Relaxed structures: Ga6As5Sb

One point defect at a time was put into Ga6As5Sb: Ga vacancy (site 6 of 6); As vacancy (site 2 of 5); O interstitial. The perfect cell has 36 atoms. Its lattice was held, and the atoms relaxed.

A neutral Ga vacancy (site 6 of 6) in Ga6As5Sb (P3m1), 36-atom cell, relaxed in r2SCAN:
{"group": "P31m", "cell": {"a": 7.014, "c": 20.06}, "sites": [["As", "1a", 0, 0, 0.2844], ["As", "1a", 0, 0, 0.6329], ["As", "1a", 0, 0, 0.9471], ["As", "2b", "1/3", "2/3", 0.2834], ["As", "2b", "1/3", "2/3", 0.6347], ["As", "2b", "1/3", "2/3", 0.9566], ["As", "3c", 0, 0.6682, 0.1192], ["As", "3c", 0, 0.6883, 0.7991], ["Ga", "1a", 0, 0, 0.16], ["Ga", "1a", 0, 0, 0.5118], ["Ga", "2b", "1/3", "2/3", 0.1586], ["Ga", "2b", "1/3", "2/3", 0.5131], ["Ga", "2b", "1/3", "2/3", 0.8329], ["Ga", "3c", 0, 0.666, 0.324], ["Ga", "3c", 0, 0.6679, 0.6776], ["Ga", "3c", 0, 0.6751, 0.994], ["Sb", "3c", 0, 0.6657, 0.4575]]}

A neutral Ga vacancy (site 6 of 6) in Ga6As5Sb (P3m1), 36-atom cell, relaxed in PBEsol:
{"group": "P31m", "cell": {"a": 7.004, "c": 20.025}, "sites": [["As", "1a", 0, 0, 0.2849], ["As", "1a", 0, 0, 0.6328], ["As", "1a", 0, 0, 0.9418], ["As", "2b", "1/3", "2/3", 0.2828], ["As", "2b", "1/3", "2/3", 0.6364], ["As", "2b", "1/3", "2/3", 0.9562], ["As", "3c", 0, 0.6692, 0.1184], ["As", "3c", 0, 0.6975, 0.801], ["Ga", "1a", 0, 0, 0.1603], ["Ga", "1a", 0, 0, 0.5114], ["Ga", "2b", "1/3", "2/3", 0.1576], ["Ga", "2b", "1/3", "2/3", 0.5144], ["Ga", "2b", "1/3", "2/3", 0.8321], ["Ga", "3c", 0, 0.6652, 0.324], ["Ga", "3c", 0, 0.6695, 0.6789], ["Ga", "3c", 0, 0.6779, 0.993], ["Sb", "3c", 0, 0.6643, 0.4576]]}

A neutral As vacancy (site 2 of 5) in Ga6As5Sb (P3m1), 36-atom cell, spin-polarized, relaxed in r2SCAN:
{"group": "P31m", "cell": {"a": 7.014, "c": 20.06}, "sites": [["As", "1a", 0, 0, 0.6331], ["As", "1a", 0, 0, 0.9585], ["As", "2b", "1/3", "2/3", 0.286], ["As", "2b", "1/3", "2/3", 0.6276], ["As", "2b", "1/3", "2/3", 0.9619], ["As", "3c", 0, 0.6645, 0.7952], ["As", "3c", 0, 0.6717, 0.1262], ["Ga", "1a", 0, 0, 0.177], ["Ga", "1a", 0, 0, 0.5118], ["Ga", "1a", 0, 0, 0.8349], ["Ga", "2b", "1/3", "2/3", 0.1645], ["Ga", "2b", "1/3", "2/3", 0.5032], ["Ga", "2b", "1/3", "2/3", 0.8376], ["Ga", "3c", 0, 0.6632, 0.6709], ["Ga", "3c", 0, 0.6711, 0.0022], ["Ga", "3c", 0, 0.7016, 0.3153], ["Sb", "3c", 0, 0.6757, 0.4511]]}

A neutral As vacancy (site 2 of 5) in Ga6As5Sb (P3m1), 36-atom cell, spin-polarized, relaxed in PBEsol:
{"group": "P31m", "cell": {"a": 7.004, "c": 20.025}, "sites": [["As", "1a", 0, 0, 0.634], ["As", "1a", 0, 0, 0.9588], ["As", "2b", "1/3", "2/3", 0.2879], ["As", "2b", "1/3", "2/3", 0.6267], ["As", "2b", "1/3", "2/3", 0.9633], ["As", "3c", 0, 0.6638, 0.7957], ["As", "3c", 0, 0.6728, 0.1278], ["Ga", "1a", 0, 0, 0.181], ["Ga", "1a", 0, 0, 0.5128], ["Ga", "1a", 0, 0, 0.8349], ["Ga", "2b", "1/3", "2/3", 0.1662], ["Ga", "2b", "1/3", "2/3", 0.5019], ["Ga", "2b", "1/3", "2/3", 0.8387], ["Ga", "3c", 0, 0.6619, 0.671], ["Ga", "3c", 0, 0.672, 0.0035], ["Ga", "3c", 0, 0.7158, 0.3102], ["Sb", "3c", 0, 0.6787, 0.4481]]}

A neutral O interstitial in Ga6As5Sb (P3m1), 36-atom cell, relaxed in r2SCAN:
37
Lattice="6.0743 -3.507 0 6.0743 3.507 0 0 0 20.0601" pbc="T T T"
As 2.028 -1.152 2.318
As 4.037 2.327 2.318
As 6.074 -1.169 2.378
Ga 10.096 1.146 3.103
Ga 6.08 1.204 3.103
Ga 2.036 1.162 3.18
As 10.113 1.119 5.534
As 6.112 1.204 5.534
As 2.067 1.145 5.659
Ga 6.059 -1.16 6.188
Ga 4.108 2.323 6.406
Ga 8.141 2.295 6.406
O 5.567 -0.876 7.892
Sb 8.211 2.238 9.077
Sb 4.192 2.291 9.077
Sb 6.12 -1.196 9.709
Ga 2.222 1.055 10.135
Ga 10.099 1.025 10.321
Ga 6.186 1.263 10.321
As 2.034 1.163 12.617
As 6.053 1.236 12.742
As 10.055 1.154 12.742
Ga 6.058 -1.16 13.43
Ga 10.077 -1.165 13.527
Ga 1.998 -1.131 13.527
As 6.076 -1.17 15.89
As 2.023 -1.156 15.961
As 10.112 -1.174 15.961
Ga 4.058 -2.331 16.721
Ga 8.083 -2.329 16.734
Ga 6.073 1.158 16.721
As 4.055 -2.332 19.167
As 8.084 -2.329 19.167
As 6.072 1.161 19.167
Ga 2.023 -1.16 19.938
Ga 10.115 -1.172 19.938
Ga 6.074 -1.169 19.989

A neutral O interstitial in Ga6As5Sb (P3m1), 36-atom cell, relaxed in PBEsol:
37
Lattice="6.0659 -3.5022 0 6.0659 3.5022 0 0 0 20.0249" pbc="T T T"
As 2.022 -1.146 2.312
As 4.025 2.324 2.312
As 6.062 -1.165 2.379
Ga 10.079 1.146 3.085
Ga 6.069 1.205 3.085
Ga 2.028 1.164 3.175
As 10.102 1.117 5.519
As 6.105 1.2 5.519
As 2.062 1.144 5.656
Ga 6.048 -1.157 6.184
Ga 4.105 2.32 6.382
Ga 8.131 2.29 6.382
O 5.516 -0.85 7.886
Sb 8.225 2.219 9.048
Sb 4.213 2.274 9.048
Sb 6.123 -1.2 9.695
Ga 2.242 1.041 10.114
Ga 10.094 1 10.319
Ga 6.203 1.265 10.319
As 2.025 1.165 12.586
As 6.039 1.237 12.731
As 10.036 1.156 12.731
Ga 6.047 -1.156 13.399
Ga 10.053 -1.162 13.512
Ga 1.989 -1.121 13.512
As 2.02 -1.153 15.943
As 6.068 -1.168 15.858
As 10.096 -1.173 15.943
Ga 4.054 -2.326 16.69
Ga 8.067 -2.323 16.707
Ga 6.064 1.154 16.69
As 4.049 -2.328 19.136
As 8.07 -2.324 19.137
As 6.062 1.16 19.136
Ga 2.019 -1.157 19.895
Ga 10.099 -1.17 19.895
Ga 6.063 -1.166 19.954
